Crystal record: Li4In3CoO8 (C2/m)

The starting structure is that of Li4Cr3FeO8 (C2/m), with Fe replaced by Co, and Cr replaced by In.

VASP relaxed the atoms and the lattice in PBE+U, with PBE PAW potentials (Li_sv, O, Co, In_d), a 520 eV cutoff, Gaussian smearing of 0.05 eV, U = 3.32 eV on Co d and 4×4×5 k-points along the computed cell's own vectors. r2SCAN was run once at that geometry, with no U, from the same starting spins. The spins are collinear and spin–orbit coupling is left out, so no moment has an orbital part. An atom's moment is the part within a sphere round it, so the atoms' moments needn't add up to the cell's.

Computing times, on virtual CPUs of a shared server
Method | k-points | Work | Runs | Total CPU time
PBE+U (VASP) | 4×4×5 | 1 cell of 16 atoms, relaxed | 6 | 1.7 h
r2SCAN (VASP) | 4×4×5 | 1 cell of 16 atoms, fixed geometry | 1 | 25 min
A total includes any relaxation, mostly from another method's geometry, and further runs for band edges, spin states, other properties or references, whose cells and meshes can differ.

The PBE+U formation energy is against the pure elements, each relaxed by the same method but with no U on Co. It includes the fitted corrections of Wang et al. (2021) that the Materials Project uses: −0.687 eV for each O and −1.638 eV for each Co. In a test on known compounds, such values lay typically 0.05 eV per atom from measured enthalpies, and over 0.18 in one case of ten. It doesn't show whether the crystal is stable against other compounds.

Property | Method and value
Net spin moment of the 16-atom cell | PBE+U gives 0.00 μB, r2SCAN gives 0.01 μB
Formation energy | PBE+U gives −1.954 eV/atom
Volume | PBE+U gives 10.76 Å³ per atom

In PBE+U the state given has no atom with a moment of 0.1 μB or more, and a gap at the computed k-points. Its spins started with sizes of 0.6 μB on Co. The crystal was relaxed from a start with parallel spins. No antiparallel start was tried, and one might keep its moments. The same was done from high starting moments on Co, which ended 18 meV per atom higher, with up to 3.1 μB on Co. The relaxation kept the symmetry of the atoms and their starting spins. Any distortions of under 0.02 Å were then averaged out.

The crystal is monoclinic (C2/m). Its 16-atom cell in extended XYZ format, in Å:
16
Lattice="5.3837 -3.1944 0.2643 5.3837 3.1944 0.2643 -1.5568 0 4.9292" pbc="T T T"
Li 2.339 0 2.874
Li 6.872 0 2.583
Li 4.605 1.477 2.729
Li 4.605 -1.477 2.729
O 3.685 0 1.34
O 5.526 0 4.118
O 8.896 0 1.654
O 0.315 0 3.804
O 3.074 -1.426 4.049
O 3.074 1.426 4.049
O 6.137 1.426 1.409
O 6.137 -1.426 1.409
Co 5.384 0 0.264
In 0 0 0
In 2.692 -1.597 0.132
In 2.692 1.597 0.132

Spin moments in μB, in the same order of atoms:
PBE+U: 0.00 0.00 0.00 0.00 0.00 0.00 0.00 0.00 0.00 0.00 0.00 0.00 0.00 0.00 0.00 0.00
r2SCAN: 0.00 0.00 0.00 0.00 0.00 0.00 0.00 0.00 0.00 0.00 0.00 0.00 0.00 0.00 0.00 0.00